Relaxed structures: Sn3SiO8

In Sn3SiO8, one Sn atom in 9 (site 1 of 2) was replaced by In, Sb or Bi. All runs used one cell of 36 atoms, in which the atoms and the lattice relaxed.

Sn3SiO8 (Immm), relaxed in r2SCAN+SOC:
{"group": "Immm", "cell": {"a": 6.138, "b": 6.54, "c": 6.556}, "sites": [["O", "4i", 0, 0, 0.208], ["O", "4j", 0, 0.5, 0.3008], ["O", "8n", 0.2201, 0.1826, 0.5], ["Si", "2c", 0, 0, 0.5], ["Sn", "2d", 0, 0.5, 0], ["Sn", "4e", 0.2497, 0.5, 0.5]]}

In substituting for Sn (site 1 of 2) in Sn3SiO8 (Immm), 1 in 9, relaxed in r2SCAN:
{"group": "Immm", "cell": {"a": 6.538, "b": 6.588, "c": 18.516}, "sites": [["In", "2a", 0, 0, 0], ["O", "4g", 0, 0.3051, 0], ["O", "4h", 0, 0.2931, 0.5], ["O", "8l", 0, 0.293, 0.167], ["O", "8l", 0, 0.3, 0.3328], ["O", "8m", 0.1815, 0, 0.4269], ["O", "8m", 0.1822, 0, 0.2413], ["O", "8m", 0.1854, 0, 0.0982], ["Si", "2c", 0, 0, 0.5], ["Si", "4i", 0, 0, 0.1671], ["Sn", "4i", 0, 0, 0.3338], ["Sn", "4j", 0, 0.5, 0.0826], ["Sn", "4j", 0, 0.5, 0.2501], ["Sn", "4j", 0, 0.5, 0.4159]]}

In substituting for Sn (site 1 of 2) in Sn3SiO8 (Immm), 1 in 9, relaxed in PBEsol:
{"group": "Immm", "cell": {"a": 6.552, "b": 6.602, "c": 18.568}, "sites": [["In", "2a", 0, 0, 0], ["O", "4g", 0, 0.305, 0], ["O", "4h", 0, 0.2928, 0.5], ["O", "8l", 0, 0.2928, 0.1669], ["O", "8l", 0, 0.3003, 0.3328], ["O", "8m", 0.1812, 0, 0.4269], ["O", "8m", 0.1819, 0, 0.2412], ["O", "8m", 0.185, 0, 0.0979], ["Si", "2c", 0, 0, 0.5], ["Si", "4i", 0, 0, 0.167], ["Sn", "4i", 0, 0, 0.3338], ["Sn", "4j", 0, 0.5, 0.0826], ["Sn", "4j", 0, 0.5, 0.25], ["Sn", "4j", 0, 0.5, 0.416]]}

In substituting for Sn (site 1 of 2) in Sn3SiO8 (Immm), 1 in 9, relaxed in r2SCAN+SOC:
{"group": "Immm", "cell": {"a": 6.537, "b": 6.588, "c": 18.514}, "sites": [["In", "2a", 0, 0, 0], ["O", "4g", 0, 0.3051, 0], ["O", "4h", 0, 0.2931, 0.5], ["O", "8l", 0, 0.293, 0.167], ["O", "8l", 0, 0.3, 0.3328], ["O", "8m", 0.1815, 0, 0.4269], ["O", "8m", 0.1822, 0, 0.2413], ["O", "8m", 0.1854, 0, 0.0982], ["Si", "2c", 0, 0, 0.5], ["Si", "4i", 0, 0, 0.1671], ["Sn", "4i", 0, 0, 0.3338], ["Sn", "4j", 0, 0.5, 0.0826], ["Sn", "4j", 0, 0.5, 0.2501], ["Sn", "4j", 0, 0.5, 0.4159]]}

Sb substituting for Sn (site 1 of 2) in Sn3SiO8 (Immm), 1 in 9, relaxed in r2SCAN:
{"group": "Immm", "cell": {"a": 6.559, "b": 6.58, "c": 18.496}, "sites": [["O", "4g", 0, 0.3005, 0], ["O", "4h", 0, 0.2923, 0.5], ["O", "8l", 0, 0.2916, 0.1671], ["O", "8l", 0, 0.3009, 0.3335], ["O", "8m", 0.1817, 0, 0.0942], ["O", "8m", 0.1824, 0, 0.2405], ["O", "8m", 0.1827, 0, 0.427], ["Sb", "2a", 0, 0, 0], ["Si", "2c", 0, 0, 0.5], ["Si", "4i", 0, 0, 0.1684], ["Sn", "4i", 0, 0, 0.3339], ["Sn", "4j", 0, 0.5, 0.0841], ["Sn", "4j", 0, 0.5, 0.2504], ["Sn", "4j", 0, 0.5, 0.4166]]}

Sb substituting for Sn (site 1 of 2) in Sn3SiO8 (Immm), 1 in 9, relaxed in PBEsol:
{"group": "Immm", "cell": {"a": 6.576, "b": 6.594, "c": 18.55}, "sites": [["O", "4g", 0, 0.3004, 0], ["O", "4h", 0, 0.2921, 0.5], ["O", "8l", 0, 0.2913, 0.1671], ["O", "8l", 0, 0.3013, 0.3336], ["O", "8m", 0.1813, 0, 0.0938], ["O", "8m", 0.1822, 0, 0.2403], ["O", "8m", 0.1824, 0, 0.427], ["Sb", "2a", 0, 0, 0], ["Si", "2c", 0, 0, 0.5], ["Si", "4i", 0, 0, 0.1683], ["Sn", "4i", 0, 0, 0.3338], ["Sn", "4j", 0, 0.5, 0.0842], ["Sn", "4j", 0, 0.5, 0.2503], ["Sn", "4j", 0, 0.5, 0.4168]]}

Sb substituting for Sn (site 1 of 2) in Sn3SiO8 (Immm), 1 in 9, relaxed in r2SCAN+SOC:
{"group": "Immm", "cell": {"a": 6.559, "b": 6.58, "c": 18.494}, "sites": [["O", "4g", 0, 0.3005, 0], ["O", "4h", 0, 0.2923, 0.5], ["O", "8l", 0, 0.2917, 0.1671], ["O", "8l", 0, 0.3009, 0.3335], ["O", "8m", 0.1817, 0, 0.0942], ["O", "8m", 0.1824, 0, 0.2404], ["O", "8m", 0.1826, 0, 0.427], ["Sb", "2a", 0, 0, 0], ["Si", "2c", 0, 0, 0.5], ["Si", "4i", 0, 0, 0.1684], ["Sn", "4i", 0, 0, 0.3338], ["Sn", "4j", 0, 0.5, 0.0841], ["Sn", "4j", 0, 0.5, 0.2504], ["Sn", "4j", 0, 0.5, 0.4166]]}

Bi substituting for Sn (site 1 of 2) in Sn3SiO8 (Immm), 1 in 9, relaxed in r2SCAN:
{"group": "Immm", "cell": {"a": 6.555, "b": 6.628, "c": 18.592}, "sites": [["Bi", "2b", 0, 0.5, 0.5], ["O", "4g", 0, 0.204, 0], ["O", "4h", 0, 0.1872, 0.5], ["O", "8l", 0, 0.2002, 0.1669], ["O", "8l", 0, 0.2058, 0.332], ["O", "8m", 0.1817, 0.5, 0.0729], ["O", "8m", 0.1819, 0.5, 0.2581], ["O", "8m", 0.1858, 0.5, 0.3999], ["Si", "2d", 0, 0.5, 0], ["Si", "4j", 0, 0.5, 0.3299], ["Sn", "4i", 0, 0, 0.0846], ["Sn", "4i", 0, 0, 0.2492], ["Sn", "4i", 0, 0, 0.4148], ["Sn", "4j", 0, 0.5, 0.1656]]}

Bi substituting for Sn (site 1 of 2) in Sn3SiO8 (Immm), 1 in 9, relaxed in PBEsol:
{"group": "Immm", "cell": {"a": 6.57, "b": 6.641, "c": 18.646}, "sites": [["Bi", "2a", 0, 0, 0], ["O", "4g", 0, 0.3127, 0], ["O", "4h", 0, 0.2957, 0.5], ["O", "8l", 0, 0.2939, 0.1679], ["O", "8l", 0, 0.3002, 0.3331], ["O", "8m", 0.1815, 0, 0.4271], ["O", "8m", 0.1816, 0, 0.2418], ["O", "8m", 0.1853, 0, 0.0999], ["Si", "2c", 0, 0, 0.5], ["Si", "4i", 0, 0, 0.17], ["Sn", "4i", 0, 0, 0.3344], ["Sn", "4j", 0, 0.5, 0.0853], ["Sn", "4j", 0, 0.5, 0.2507], ["Sn", "4j", 0, 0.5, 0.4156]]}

Bi substituting for Sn (site 1 of 2) in Sn3SiO8 (Immm), 1 in 9, relaxed in r2SCAN+SOC:
{"group": "Immm", "cell": {"a": 6.554, "b": 6.627, "c": 18.593}, "sites": [["Bi", "2a", 0, 0, 0], ["O", "4g", 0, 0.3128, 0], ["O", "4h", 0, 0.296, 0.5], ["O", "8l", 0, 0.2942, 0.168], ["O", "8l", 0, 0.2998, 0.3331], ["O", "8m", 0.1817, 0, 0.4271], ["O", "8m", 0.1819, 0, 0.2419], ["O", "8m", 0.1858, 0, 0.1002], ["Si", "2c", 0, 0, 0.5], ["Si", "4i", 0, 0, 0.1701], ["Sn", "4i", 0, 0, 0.3344], ["Sn", "4j", 0, 0.5, 0.0853], ["Sn", "4j", 0, 0.5, 0.2508], ["Sn", "4j", 0, 0.5, 0.4155]]}
